Relaxed structures: TaNbW2S8

In TaNbW2S8, one S atom in 24 (site 2 of 4) was replaced by N, Cl or Sb. All runs used one cell of 36 atoms, in which the atoms and the lattice relaxed.

N substituting for S (site 2 of 4) in TaNbW2S8 (P-6m2), 1 in 24, relaxed in r2SCAN+D3(BJ):
{"group": "P31m", "cell": {"a": 5.603, "c": 24.577}, "sites": [["N", "1a", 0, 0, 0.7067], ["Nb", "1a", 0, 0, 0.5005], ["Nb", "2b", "1/3", "2/3", 0.5005], ["S", "1a", 0, 0, 0.188], ["S", "1a", 0, 0, 0.313], ["S", "1a", 0, 0, 0.8153], ["S", "2b", "1/3", "2/3", 0.188], ["S", "2b", "1/3", "2/3", 0.313], ["S", "2b", "1/3", "2/3", 0.6847], ["S", "2b", "1/3", "2/3", 0.807], ["S", "3c", 0, 0.6662, 0.9353], ["S", "3c", 0, 0.6666, 0.436], ["S", "3c", 0, 0.6669, 0.0639], ["S", "3c", 0, 0.6669, 0.5651], ["Ta", "1a", 0, 0, 0.9994], ["Ta", "2b", "1/3", "2/3", 0.9996], ["W", "3c", 0, 0.6667, 0.2505], ["W", "3c", 0, 0.6854, 0.7465]]}

N substituting for S (site 2 of 4) in TaNbW2S8 (P-6m2), 1 in 24, relaxed in rVV10:
{"group": "P31m", "cell": {"a": 5.679, "c": 24.729}, "sites": [["N", "1a", 0, 0, 0.7068], ["Nb", "1a", 0, 0, 0.5007], ["Nb", "2b", "1/3", "2/3", 0.5006], ["S", "1a", 0, 0, 0.1872], ["S", "1a", 0, 0, 0.3134], ["S", "1a", 0, 0, 0.8161], ["S", "2b", "1/3", "2/3", 0.1872], ["S", "2b", "1/3", "2/3", 0.3134], ["S", "2b", "1/3", "2/3", 0.6842], ["S", "2b", "1/3", "2/3", 0.8077], ["S", "3c", 0, 0.6662, 0.9346], ["S", "3c", 0, 0.6666, 0.4356], ["S", "3c", 0, 0.6669, 0.0643], ["S", "3c", 0, 0.6669, 0.5656], ["Ta", "1a", 0, 0, 0.9993], ["Ta", "2b", "1/3", "2/3", 0.9995], ["W", "3c", 0, 0.6667, 0.2503], ["W", "3c", 0, 0.6851, 0.7465]]}

Cl substituting for S (site 2 of 4) in TaNbW2S8 (P-6m2), 1 in 24, relaxed in r2SCAN+D3(BJ):
{"group": "P31m", "cell": {"a": 5.622, "c": 24.326}, "sites": [["Cl", "1a", 0, 0, 0.6836], ["Nb", "1a", 0, 0, 0.5022], ["Nb", "2b", "1/3", "2/3", 0.5021], ["S", "1a", 0, 0, 0.1877], ["S", "1a", 0, 0, 0.3137], ["S", "1a", 0, 0, 0.81], ["S", "2b", "1/3", "2/3", 0.1877], ["S", "2b", "1/3", "2/3", 0.3137], ["S", "2b", "1/3", "2/3", 0.6859], ["S", "2b", "1/3", "2/3", 0.8135], ["S", "3c", 0, 0.6665, 0.5674], ["S", "3c", 0, 0.6666, 0.0627], ["S", "3c", 0, 0.6667, 0.9332], ["S", "3c", 0, 0.6668, 0.4375], ["Ta", "1a", 0, 0, 0.9982], ["Ta", "2b", "1/3", "2/3", 0.9981], ["W", "3c", 0, 0.6565, 0.7495], ["W", "3c", 0, 0.6667, 0.2507]]}

Cl substituting for S (site 2 of 4) in TaNbW2S8 (P-6m2), 1 in 24, relaxed in rVV10:
{"group": "P31m", "cell": {"a": 5.7, "c": 24.522}, "sites": [["Cl", "1a", 0, 0, 0.683], ["Nb", "1a", 0, 0, 0.5019], ["Nb", "2b", "1/3", "2/3", 0.5017], ["S", "1a", 0, 0, 0.187], ["S", "1a", 0, 0, 0.314], ["S", "1a", 0, 0, 0.8105], ["S", "2b", "1/3", "2/3", 0.187], ["S", "2b", "1/3", "2/3", 0.314], ["S", "2b", "1/3", "2/3", 0.6856], ["S", "2b", "1/3", "2/3", 0.8144], ["S", "3c", 0, 0.6665, 0.5674], ["S", "3c", 0, 0.6666, 0.0635], ["S", "3c", 0, 0.6668, 0.9331], ["S", "3c", 0, 0.6668, 0.4368], ["Ta", "1a", 0, 0, 0.9985], ["Ta", "2b", "1/3", "2/3", 0.9985], ["W", "3c", 0, 0.6556, 0.7498], ["W", "3c", 0, 0.6667, 0.2505]]}

Sb substituting for S (site 2 of 4) in TaNbW2S8 (P-6m2), 1 in 24, relaxed in r2SCAN+D3(BJ):
{"group": "P31m", "cell": {"a": 5.64, "c": 24.731}, "sites": [["Nb", "1a", 0, 0, 0.4969], ["Nb", "2b", "1/3", "2/3", 0.4977], ["S", "1a", 0, 0, 0.1877], ["S", "1a", 0, 0, 0.3114], ["S", "1a", 0, 0, 0.8129], ["S", "2b", "1/3", "2/3", 0.1877], ["S", "2b", "1/3", "2/3", 0.3114], ["S", "2b", "1/3", "2/3", 0.6926], ["S", "2b", "1/3", "2/3", 0.8168], ["S", "3c", 0, 0.6662, 0.4336], ["S", "3c", 0, 0.6665, 0.0646], ["S", "3c", 0, 0.6669, 0.9374], ["S", "3c", 0, 0.6675, 0.5613], ["Sb", "1a", 0, 0, 0.6733], ["Ta", "1a", 0, 0, 0.001], ["Ta", "2b", "1/3", "2/3", 0.0009], ["W", "3c", 0, 0.66, 0.7543], ["W", "3c", 0, 0.6667, 0.2496]]}

Sb substituting for S (site 2 of 4) in TaNbW2S8 (P-6m2), 1 in 24, relaxed in rVV10:
{"group": "P31m", "cell": {"a": 5.714, "c": 24.959}, "sites": [["Nb", "1a", 0, 0, 0.496], ["Nb", "2b", "1/3", "2/3", 0.4967], ["S", "1a", 0, 0, 0.187], ["S", "1a", 0, 0, 0.3115], ["S", "1a", 0, 0, 0.8145], ["S", "2b", "1/3", "2/3", 0.187], ["S", "2b", "1/3", "2/3", 0.3115], ["S", "2b", "1/3", "2/3", 0.6931], ["S", "2b", "1/3", "2/3", 0.8182], ["S", "3c", 0, 0.6664, 0.4323], ["S", "3c", 0, 0.6665, 0.0655], ["S", "3c", 0, 0.6669, 0.9375], ["S", "3c", 0, 0.6671, 0.5606], ["Sb", "1a", 0, 0, 0.6724], ["Ta", "1a", 0, 0, 0.0015], ["Ta", "2b", "1/3", "2/3", 0.0014], ["W", "3c", 0, 0.6608, 0.7553], ["W", "3c", 0, 0.6667, 0.2493]]}
